Computed properties of SrPbZrNbO6 (I-4)

This crystal was built from Sr2ZrRuO6 (I4/m; itself made from SrRuO3 by substitution) by replacing 50% of the Sr by Pb in an ordered pattern, then replacing Ru by Nb.

PBEsol: plane-wave DFT (VASP), gave the structure
MACE-MPA-0: machine-learned potential, relaxed for itself

Computing times, on virtual CPUs of a shared server
Method | k-points | One run
PBEsol (VASP) | 7×7×7 | 3.3 min on 2 CPUs
MACE-MPA-0 | n/a | under 1 s on 1 CPU
One run is the wall time to compute the 10-atom cell from scratch, at fixed geometry with those k-points, plus any analysis of its bands, orbitals and charges, which differs between methods.

The density of states is a broadened average over interpolated bands, and can be 20% or more from the value at the Fermi level itself.

The crystal is tetragonal (I-4). Its primitive cell in extended XYZ format, in Å:
10
Lattice="-2.8564 2.8564 4.117 2.8564 -2.8564 4.117 2.8564 2.8564 -4.117" pbc="T T T"
O 1.662 -1.134 4.106
O 1.134 1.662 4.128
O 1.722 1.194 0.011
O 1.194 3.99 -0.011
O 0 0 2.098
O 0 0 6.136
Pb 0 2.856 2.058
Sr 2.856 0 2.058
Zr 0 0 0
Nb 0 0 4.117

Formation energy (eV/atom): PBEsol gives −2.743, MACE-MPA-0 gives −2.735
Volume per atom (Å³): PBEsol gives 13.44, MACE-MPA-0 gives 14.15
Density of states at E_F (states/eV per atom): PBEsol gives 0.34

It has no band gap in PBEsol, and the states at the Fermi level are mainly Nb d and Zr d.

At 0 K, MACE-MPA-0 finds it unstable, with imaginary vibration at the zone centre (down to 67i cm⁻¹).